Crystal record: ReCoP (Pnma)

The starting structure is that of CoWP (Pnma), with W replaced by Re.

VASP relaxed the cell in PBEsol, with PBE PAW potentials (P, Co, Re), a 450 eV cutoff, Gaussian smearing of 0.1 eV. A copy was also relaxed with the machine-learned potential SevenNet-l3i5.

Computing times, on virtual CPUs of a shared server
Method | k-points | One run
PBEsol (VASP) | 5×8×5 | 5.4 min on 1 CPU
SevenNet-l3i5 | n/a | under 1 s on 1 CPU
One run is the wall time to compute the 12-atom cell from scratch, at fixed geometry with those k-points, plus any analysis of its bands, orbitals and charges, which differs between methods.

The density of states is a broadened average over interpolated bands, and can be 20% or more from the value at the Fermi level itself. The properties listed below are for a state with no moment on Co. The formation energy's elemental references include orthorhombic P.

Orthorhombic, Pnma (No. 62), with a = 5.579 Å, b = 3.753 Å, c = 6.642 Å
P 4c (0.238, 1/4, 0.120)
Co 4c (0.358, 1/4, 0.429)
Re 4c (0.027, 3/4, 0.330)

Method | Formation energy (eV/atom) | Volume per atom (Å³) | Bulk modulus (GPa) | Density of states within 0.4 eV of E_F (states/eV per atom)
PBEsol | −0.439 | 11.59 | n/a | 0.79
SevenNet-l3i5 | −0.420 | 11.95 | 287 | n/a

It has no band gap in PBEsol, and the states at the Fermi level are mainly Co d and Re d.

At 0 K, SevenNet-l3i5 finds no imaginary vibration in a supercell of 24 atoms.